Tetragonal Al2STe2 from first principles

This crystal was modelled from In2STe2 (I41md) by replacing In by Al.

HSE06: hybrid DFT (our DFT code), gave the structure
r2SCAN: meta-GGA DFT (our DFT code), relaxed for itself
MACE-MPA-0: machine-learned potential, relaxed for itself

Computing times, on virtual CPUs of a shared AMD EPYC server
Method | k-points | One run
HSE06 (our DFT code) | 4×4×4 | 92 s on 2 CPUs
HSE06 (VASP) | 2×2×2 | not given
r2SCAN (our DFT code) | 4×4×4 | 45 s on 1 CPU
MS-PBEl (VASP) | 4×4×4 | not given
DD-PBE0 (VASP) | 2×2×2 | not given
MACE-MPA-0 | n/a | under 1 s on 1 CPU
One run is the wall time to compute the 10-atom cell from scratch, at fixed geometry with those k-points, plus any analysis of its bands, orbitals and charges, which differs between methods. One run of DD-PBE0 (VASP) leaves out the run for its permittivity. Semilocal runs correct the energies, forces and stresses of HSE06 (VASP) for a coarse k-mesh, and a single run's time leaves them out.

A machine-learned potential finds that this structure, once disturbed, distorts and gains at least 8 meV per atom. Spin-orbit coupling is left out of the properties listed below, though the crystal holds Te. The formation energy's elemental references include the S8 molecule.

The crystal is tetragonal (I41md). Its primitive cell in JSON:
{"lattice_angstrom": [[-3.7233, 3.7233, 6.2111], [3.7233, -3.7233, 6.2111], [3.7233, 3.7233, -6.2111]], "species": ["S", "S", "Al", "Al", "Al", "Al", "Te", "Te", "Te", "Te"], "fractional": [[0.6563, 0.6563, 0.0], [0.4063, 0.9063, 0.5], [0.2428, 0.9982, 0.2446], [0.7482, 0.0036, 0.2554], [0.7536, 0.9982, 0.7554], [0.7482, 0.4928, 0.7446], [0.4541, 0.2103, 0.2438], [0.9603, 0.2165, 0.2562], [0.9665, 0.2103, 0.7562], [0.9603, 0.7041, 0.7438]]}

At 0 K, PBEsol in our DFT code finds it unstable against strain, though local-orbital LDA in the program CP2K finds no imaginary vibration at the zone centre.

Method | Band gap (eV) | Formation energy (eV/atom) | Volume per atom (Å³) | Harmonic-mean electron mass (m_e)
HSE06 | 2.35 | −0.703 | 34.44 | n/a
r2SCAN | 1.99 | −0.692 | 34.47 | 0.451
MACE-MPA-0 | n/a | −0.597 | 34.49 | n/a

In HSE06 the gap is indirect; the valence edge is mainly Te p; the conduction edge is mainly Al s and Te p.